Relaxed structures: Zr2PtNiSi4

The Ni and Pt atoms of Zr2PtNiSi4 were arranged in different patterns on the sites that they share. All patterns used one cell of 16 atoms with 4 of these sites, and the atoms and the lattice relaxed.

Zr2PtNiSi4 (Cmc21), Cmc21 order with 100% unlike pairs, relaxed in PBEsol (VASP):
{"group": "Cmc2_1", "cell": {"a": 5.956, "b": 13.776, "c": 6.049}, "sites": [["Ni", "4a", 0, 0.2833, 0.9904], ["Pt", "4a", 0, 0.2159, 0.4945], ["Si", "4a", 0, 0.124, 0.8365], ["Si", "4a", 0, 0.3771, 0.3176], ["Si", "8b", 0.2469, 0.1655, 0.1742], ["Zr", "8b", 0.249, 0.4727, 0.002]]}

Zr2PtNiSi4 (Cmc21), Cmc21 order with 50% unlike pairs, relaxed in r2SCAN (VASP):
{"group": "Cmc2_1", "cell": {"a": 6.051, "b": 13.776, "c": 6.057}, "sites": [["Ni", "4a", 0, 0.4676, 0.492], ["Pt", "4a", 0, 0.0335, 0.9938], ["Si", "4a", 0, 0.1293, 0.3319], ["Si", "4a", 0, 0.3751, 0.8239], ["Si", "8b", 0.2295, 0.4172, 0.1738], ["Zr", "8b", 0.2495, 0.278, 0.501]]}

Zr2PtNiSi4 (Cmc21), Cmc21 order with 50% unlike pairs, relaxed in PBEsol (VASP):
{"group": "Cmc2_1", "cell": {"a": 5.943, "b": 13.739, "c": 6.06}, "sites": [["Ni", "4a", 0, 0.0333, 0.5085], ["Pt", "4a", 0, 0.4654, 0.008], ["Si", "4a", 0, 0.124, 0.178], ["Si", "4a", 0, 0.3711, 0.6692], ["Si", "8b", 0.2314, 0.0835, 0.8242], ["Zr", "8b", 0.2494, 0.2226, 0.4983]]}
